Relaxed structures: LiTaO3

Biaxial strain was applied to LiTaO3 in the (0001) plane. Positive strain is tensile. The atoms and the rest of the lattice relaxed, so that the only stress is the imposed one.

LiTaO3 (R3c), +0.75% biaxial strain in the (0001) plane, relaxed in PBEsol (VASP):
{"group": "R3c", "cell": {"a": 5.183, "c": 13.716}, "sites": [["Li", "6a", 0, 0, 0.2188], ["O", "18b", 0.0101, 0.384, 0.264], ["Ta", "6a", 0, 0, 0.0011]]}

LiTaO3 (R3c), +1.5% biaxial strain in the (0001) plane, relaxed in PBEsol (VASP):
{"group": "R3c", "cell": {"a": 5.221, "c": 13.655}, "sites": [["Li", "6a", 0, 0, 0.2197], ["O", "18b", 0.0097, 0.3869, 0.2637], ["Ta", "6a", 0, 0, 0.001]]}

LiTaO3 (R3c), +2.25% biaxial strain in the (0001) plane, relaxed in PBEsol (VASP):
{"group": "R3c", "cell": {"a": 5.26, "c": 13.598}, "sites": [["Li", "6a", 0, 0, 0.2203], ["O", "18b", 0.0093, 0.3899, 0.2635], ["Ta", "6a", 0, 0, 0.0009]]}

LiTaO3 (R3c), +2.25% biaxial strain in the (0001) plane, other dimensions held, relaxed in PBEsol (VASP):
{"group": "R3c", "cell": {"a": 5.26, "c": 13.779}, "sites": [["Li", "6a", 0, 0, 0.2188], ["O", "18b", 0.009, 0.3921, 0.264], ["Ta", "6a", 0, 0, 0.001]]}
